Computed properties of Mo4S2SeTe5 (P3m1)

The starting structure is that of MoTe2 (P6_3/mmc), with 1/8 of the Te replaced by Se and 1/4 of the Te replaced by S in one ordered arrangement.

Method
VASP relaxed the cell in rev-vdW-DF2, with PBE PAW potentials (S, Se, Mo_sv, Te), a 450 eV cutoff, Gaussian smearing of 0.02 eV.

Computing times, on virtual CPUs of a shared server
Method | k-points | One run
rev-vdW-DF2 (VASP) | 9×9×1 | not given
r2SCAN (GPAW) | 9×9×1 | 8.8 min on 4 CPUs
One run is the wall time to compute the 12-atom cell from scratch, at fixed geometry with those k-points, plus any analysis of its bands, orbitals and charges, which differs between methods.

The formation energy's elemental references include the S8 molecule.

Structure
Trigonal, P3m1 (No. 156), with a = 3.411 Å, c = 26.997 Å
S 1b (1/3, 2/3, 0.0624), 1a (0, 0, 0.4388)
Se 1b (1/3, 2/3, 0.6864)
Mo 1a (0, 0, 0.1165), 1b (1/3, 2/3, 0.3849), 1a (0, 0, 0.6263), 1b (1/3, 2/3, 0.8755)
Te 1a (0, 0, 0.3151), 1b (1/3, 2/3, 0.1863), 1a (0, 0, 0.8064), 1b (1/3, 2/3, 0.5567), 1a (0, 0, 0.9446)

Properties
Property | rev-vdW-DF2
Formation energy (eV/atom) | −0.453
Volume per atom (Å³) | 22.67

It has no band gap in rev-vdW-DF2.

Stability
At 0 K, local-orbital rev-vdW-DF2 in the program CP2K finds no imaginary vibration at the zone centre.